Computed properties of Li3TaSe2Te2 (Cc)

This crystal was derived from Cu3TaSe2Te2 (Cmm2) by replacing Cu by Li, then rearranging the Se and Te atoms into a pattern of space group Cc.

GPAW relaxed the cell in PBEsol, with GPAW's PBE PAW data sets, plane waves to 450 eV, Gaussian smearing of 0.02 eV. That geometry also served for the hybrid HSE06 (VASP). A copy was also relaxed with the machine-learned potential MACE-MPA-0.

Computing times, on virtual CPUs of a shared server
Method | k-points | One run
PBEsol (GPAW) | 4×4×4 | 3.6 min on 8 CPUs
r2SCAN (VASP) | 4×4×4 | not given
HSE06 (VASP) | 2×2×2 | not given
MACE-MPA-0 | n/a | under 1 s on 1 CPU
One run is the wall time to compute the 16-atom cell from scratch, at fixed geometry with those k-points, plus any analysis of its bands, orbitals and charges, which differs between methods.

Spin-orbit coupling is left out of the properties listed below, though the crystal holds Te.

The crystal is monoclinic (Cc). Its primitive cell in POSCAR format:
Li3TaSe2Te2
1.0
-9.0056 0 0
4.5028 -4.7104 6.5154
4.5028 4.3036 6.2169
Li Se Te Ta
6 4 4 2
Direct
0.261 0.2568 0.7577
0.7483 0.742 0.2437
0.2535 0.7568 0.2577
0.7374 0.242 0.7437
0.2634 0.2447 0.2557
0.737 0.7447 0.7557
0.9018 0.683 0.1114
0.3926 0.183 0.6114
0.3278 0.1007 0.1163
0.3892 0.6007 0.6163
0.8782 0.115 0.6343
0.371 0.615 0.1343
0.8543 0.6087 0.6301
0.8844 0.1087 0.1301
0.4988 0.4993 0.5009
0.0014 0.9993 0.0009

Method | Band gap (eV) | Formation energy (eV/atom) | Volume per atom (Å³) | Bulk modulus (GPa)
PBEsol | 1.98 | −0.777 | 32.26 | n/a
HSE06 | 2.78 | n/a | n/a | n/a
MACE-MPA-0 | n/a | −0.885 | 34.01 | 13

In PBEsol the gap is direct in this ordered cell; the valence edge is mainly Te p; the conduction edge is mainly Ta d.

At 0 K, MACE-MPA-0 finds no imaginary vibration at the zone centre.